Relaxed structures: TaRu2In

In TaRu2In, one In atom in 8 was replaced by Zn, Cd or Pb. All runs used one cell of 32 atoms, in which the atoms and the lattice relaxed.

Zn substituting for In in TaRu2In (P4/mmm), 1 in 8, relaxed in r2SCAN:
{"group": "I4/mmm", "cell": {"a": 8.971, "c": 12.65}, "sites": [["In", "2b", 0, 0, 0.5], ["In", "4c", 0, 0.5, 0], ["In", "8h", 0.2473, 0.2473, 0], ["Ru", "16n", 0, 0.2482, 0.1322], ["Ru", "16n", 0, 0.2499, 0.3672], ["Ta", "4d", 0, 0.5, 0.25], ["Ta", "4e", 0, 0, 0.2467], ["Ta", "8f", 0.25, 0.25, 0.25], ["Zn", "2a", 0, 0, 0]]}

Zn substituting for In in TaRu2In (P4/mmm), 1 in 8, relaxed in PBEsol:
{"group": "I4/mmm", "cell": {"a": 8.933, "c": 12.569}, "sites": [["In", "2b", 0, 0, 0.5], ["In", "4c", 0, 0.5, 0], ["In", "8h", 0.2475, 0.2475, 0], ["Ru", "16n", 0, 0.2481, 0.1318], ["Ru", "16n", 0, 0.2499, 0.3675], ["Ta", "4d", 0, 0.5, 0.25], ["Ta", "4e", 0, 0, 0.2466], ["Ta", "8f", 0.25, 0.25, 0.25], ["Zn", "2a", 0, 0, 0]]}

Zn substituting for In in TaRu2In (P4/mmm), 1 in 8, relaxed in r2SCAN+rVV10:
{"group": "I4/mmm", "cell": {"a": 8.947, "c": 12.597}, "sites": [["In", "2b", 0, 0, 0.5], ["In", "4c", 0, 0.5, 0], ["In", "8h", 0.2474, 0.2474, 0], ["Ru", "16n", 0, 0.2482, 0.1318], ["Ru", "16n", 0, 0.2499, 0.3675], ["Ta", "4d", 0, 0.5, 0.25], ["Ta", "4e", 0, 0, 0.2467], ["Ta", "8f", 0.25, 0.25, 0.25], ["Zn", "2a", 0, 0, 0]]}

Cd substituting for In in TaRu2In (P4/mmm), 1 in 8, relaxed in r2SCAN:
{"group": "I4/mmm", "cell": {"a": 8.984, "c": 12.739}, "sites": [["Cd", "2a", 0, 0, 0], ["In", "2b", 0, 0, 0.5], ["In", "4c", 0, 0.5, 0], ["In", "8h", 0.2479, 0.2479, 0], ["Ru", "16n", 0, 0.2492, 0.3674], ["Ru", "16n", 0, 0.2517, 0.1346], ["Ta", "4d", 0, 0.5, 0.25], ["Ta", "4e", 0, 0, 0.2491], ["Ta", "8f", 0.25, 0.25, 0.25]]}

Cd substituting for In in TaRu2In (P4/mmm), 1 in 8, relaxed in PBEsol:
{"group": "I4/mmm", "cell": {"a": 8.946, "c": 12.656}, "sites": [["Cd", "2a", 0, 0, 0], ["In", "2b", 0, 0, 0.5], ["In", "4c", 0, 0.5, 0], ["In", "8h", 0.2479, 0.2479, 0], ["Ru", "16n", 0, 0.2492, 0.3677], ["Ru", "16n", 0, 0.2517, 0.1343], ["Ta", "4d", 0, 0.5, 0.25], ["Ta", "4e", 0, 0, 0.2488], ["Ta", "8f", 0.25, 0.25, 0.25]]}

Cd substituting for In in TaRu2In (P4/mmm), 1 in 8, relaxed in r2SCAN+rVV10:
{"group": "I4/mmm", "cell": {"a": 8.96, "c": 12.683}, "sites": [["Cd", "2a", 0, 0, 0], ["In", "2b", 0, 0, 0.5], ["In", "4c", 0, 0.5, 0], ["In", "8h", 0.2479, 0.2479, 0], ["Ru", "16n", 0, 0.2493, 0.3677], ["Ru", "16n", 0, 0.2517, 0.1342], ["Ta", "4d", 0, 0.5, 0.25], ["Ta", "4e", 0, 0, 0.249], ["Ta", "8f", 0.25, 0.25, 0.25]]}

Pb substituting for In in TaRu2In (P4/mmm), 1 in 8, relaxed in r2SCAN:
{"group": "I4/mmm", "cell": {"a": 9.029, "c": 12.703}, "sites": [["In", "2b", 0, 0, 0.5], ["In", "4c", 0, 0.5, 0], ["In", "8h", 0.2471, 0.2471, 0.5], ["Pb", "2a", 0, 0, 0], ["Ru", "16n", 0, 0.25, 0.366], ["Ru", "16n", 0, 0.2503, 0.1333], ["Ta", "4d", 0, 0.5, 0.25], ["Ta", "4e", 0, 0, 0.2514], ["Ta", "8f", 0.25, 0.25, 0.25]]}

Pb substituting for In in TaRu2In (P4/mmm), 1 in 8, relaxed in PBEsol:
{"group": "I4/mmm", "cell": {"a": 8.988, "c": 12.627}, "sites": [["In", "2b", 0, 0, 0.5], ["In", "4c", 0, 0.5, 0], ["In", "8h", 0.2473, 0.2473, 0.5], ["Pb", "2a", 0, 0, 0], ["Ru", "16n", 0, 0.2501, 0.3664], ["Ru", "16n", 0, 0.2502, 0.133], ["Ta", "4d", 0, 0.5, 0.25], ["Ta", "4e", 0, 0, 0.2516], ["Ta", "8f", 0.25, 0.25, 0.25]]}

Pb substituting for In in TaRu2In (P4/mmm), 1 in 8, relaxed in r2SCAN+rVV10:
{"group": "I4/mmm", "cell": {"a": 9.004, "c": 12.65}, "sites": [["In", "2b", 0, 0, 0.5], ["In", "4c", 0, 0.5, 0], ["In", "8h", 0.2472, 0.2472, 0.5], ["Pb", "2a", 0, 0, 0], ["Ru", "16n", 0, 0.25, 0.3664], ["Ru", "16n", 0, 0.2503, 0.1329], ["Ta", "4d", 0, 0.5, 0.25], ["Ta", "4e", 0, 0, 0.2514], ["Ta", "8f", 0.25, 0.25, 0.25]]}
